Relaxed structures: La2Co2GeSi

One point defect at a time was put into La2Co2GeSi: Co vacancy; Si interstitial; Ge interstitial. The perfect cell has 24 atoms. Its lattice was held, and the atoms relaxed.

A neutral Co vacancy in La2Co2GeSi (P4mm), 24-atom cell, spin-polarized, relaxed in PBEsol:
{"group": "Imm2", "cell": {"a": 8.119, "b": 8.119, "c": 14.165}, "sites": [["Co", "2a", 0, 0, 0.1534], ["Co", "2a", 0, 0, 0.6547], ["Co", "2b", 0, 0.5, 0.6526], ["Co", "8e", 0.2412, 0.2556, 0.6526], ["Ge", "4d", 0, 0.2514, 0.7462], ["Ge", "4d", 0, 0.264, 0.2289], ["La", "4c", 0.2426, 0, 0.3086], ["La", "4c", 0.2468, 0.5, 0.3138], ["La", "4d", 0, 0.2468, 0.501], ["La", "4d", 0, 0.2543, 0.9998], ["Si", "4c", 0.2455, 0.5, 0.0837], ["Si", "4c", 0.2497, 0.5, 0.5707]]}

A neutral Co vacancy in La2Co2GeSi (P4mm), 24-atom cell, spin-polarized, relaxed in r2SCAN (doubtful):
{"group": "Imm2", "cell": {"a": 8.285, "b": 8.285, "c": 14.275}, "sites": [["Co", "2a", 0, 0, 0.6526], ["Co", "2b", 0, 0.5, 0.1506], ["Co", "2b", 0, 0.5, 0.6562], ["Co", "8e", 0.2423, 0.245, 0.6528], ["Ge", "4d", 0, 0.2487, 0.7444], ["Ge", "4d", 0, 0.2493, 0.2327], ["La", "4c", 0.2444, 0, 0.3055], ["La", "4c", 0.2471, 0.5, 0.3078], ["La", "4d", 0, 0.2429, 0.0069], ["La", "4d", 0, 0.2509, 0.502], ["Si", "4c", 0.2447, 0.5, 0.5813], ["Si", "4c", 0.2489, 0, 0.5723]]}

A neutral Si interstitial in La2Co2GeSi (P4mm), 24-atom cell, spin-polarized, relaxed in PBEsol:
25
Lattice="0 -8.1189 0 -8.1189 0 0 4.0595 4.0595 -7.0825" pbc="T T T"
La -0.096 -4.071 -7.024
La -4.048 0.096 -7.024
La -4.002 -4.117 -6.805
La 2.344 -2.344 -4.689
La -2.075 -1.984 -4.385
Ge 0.44 -0.44 -4.4
La -1.963 1.963 -4.421
La 1.984 2.075 -4.385
Ge 0.053 -3.919 -3.478
Ge -4.2 -0.053 -3.478
Ge -3.942 -4.177 -3.356
Si -0.44 0.44 -2.488
Co -0.043 -1.823 -2.261
Co -6.295 0.043 -2.261
Co -4.075 -6.197 -2.151
Co -6.022 -4.02 -2.184
Co -1.922 -4.044 -2.151
Co -4.098 -2.097 -2.184
Co 0.137 -5.685 -2.001
Co -2.434 -0.137 -2.001
Si -1.945 -6.174 -1.106
Si -6.128 -1.991 -1.128
Si -6.062 -6.095 -0.994
Si -2.024 -2.057 -0.994
La -4.035 -4.084 -0.145

A neutral Si interstitial in La2Co2GeSi (P4mm), 24-atom cell, spin-polarized, relaxed in r2SCAN (doubtful):
25
Lattice="0 -8.2851 0 -8.2851 0 0 4.1426 4.1426 -7.1374" pbc="T T T"
La -4.133 0.098 -7.133
La -0.098 4.133 -7.133
La -4.069 -4.216 -6.912
La 2.344 -2.344 -4.62
Ge 0.398 -0.398 -4.458
La -2.107 -2.042 -4.369
La -2.014 2.014 -4.42
La 2.042 2.107 -4.369
Ge 0.053 -4.024 -3.465
Ge -4.261 -0.053 -3.465
Ge -4.034 -4.252 -3.379
Si -0.458 0.458 -2.526
Co -0.057 -1.833 -2.269
Co -6.452 0.057 -2.269
Co -4.12 -6.325 -2.177
Co -1.961 -4.165 -2.177
Co -6.155 -4.097 -2.201
Co -4.188 -2.13 -2.201
Co 0.151 -5.836 -1.999
Co -2.449 -0.151 -1.999
Si -6.253 -2.032 -1.16
Si -1.963 -6.322 -1.133
Si -6.166 -6.212 -1.038
Si -2.073 -2.119 -1.038
La -4.116 -4.169 -0.183

A neutral Ge interstitial in La2Co2GeSi (P4mm), 24-atom cell, spin-polarized, relaxed in PBEsol:
25
Lattice="0 -8.1189 0 -8.1189 0 0 4.0595 4.0595 -7.0825" pbc="T T T"
La 4.027 -4.062 -7.026
La -0.045 -0.016 -7.026
Ge 2.507 1.504 -6.979
La 0.054 3.958 -7.003
La -3.705 -0.403 -6.732
La -1.978 -2.13 -4.614
La 1.97 -2.083 -4.393
La -2.025 2.041 -4.393
La 2.061 1.951 -4.172
Ge -4.033 -4.131 -3.4
Ge 0.023 -0.075 -3.4
Ge -0.026 -4.082 -3.303
Ge -3.986 -0.121 -3.282
Co -4.468 -2.221 -2.258
Co -1.886 0.36 -2.258
Co -3.945 -6.107 -2.087
Co 0.081 -6.105 -2.076
Co -6.121 -4.189 -2.076
Co -6.119 -0.163 -2.087
Co -2.04 -3.934 -2.006
Co -0.174 -2.067 -2.006
Si -2.445 -1.663 -1.803
Si -5.969 -6.258 -1.031
Si -1.958 -5.995 -0.905
Si -6.232 -2.149 -0.905

A neutral Ge interstitial in La2Co2GeSi (P4mm), 24-atom cell, spin-polarized, relaxed in r2SCAN (doubtful):
25
Lattice="0 -8.2851 0 -8.2851 0 0 4.1426 4.1426 -7.1374" pbc="T T T"
La -0.039 -0.034 -7.121
La 0.043 4.051 -7.086
La 4.127 4.133 -7.121
Ge 2.512 1.581 -7.017
La -3.829 -0.363 -6.877
La -1.998 -2.194 -4.581
La 2.009 -2.13 -4.364
La -2.062 2.084 -4.364
La 2.101 1.992 -4.173
Ge -4.125 -4.243 -3.4
Ge 0.051 -0.066 -3.4
Ge -0.025 -4.167 -3.294
Ge -4.048 -0.144 -3.301
Co -4.524 -2.284 -2.295
Co -1.908 0.332 -2.295
Co -4.033 -6.278 -2.099
Co 0.078 -6.229 -2.09
Co -6.248 -4.27 -2.09
Co -6.199 -0.159 -2.099
Co -2.109 -3.985 -2.029
Co -0.207 -2.083 -2.029
Si -2.511 -1.681 -1.793
Si -6.103 -6.374 -1.039
Si -2.001 -6.141 -0.97
Si -6.336 -2.19 -0.97
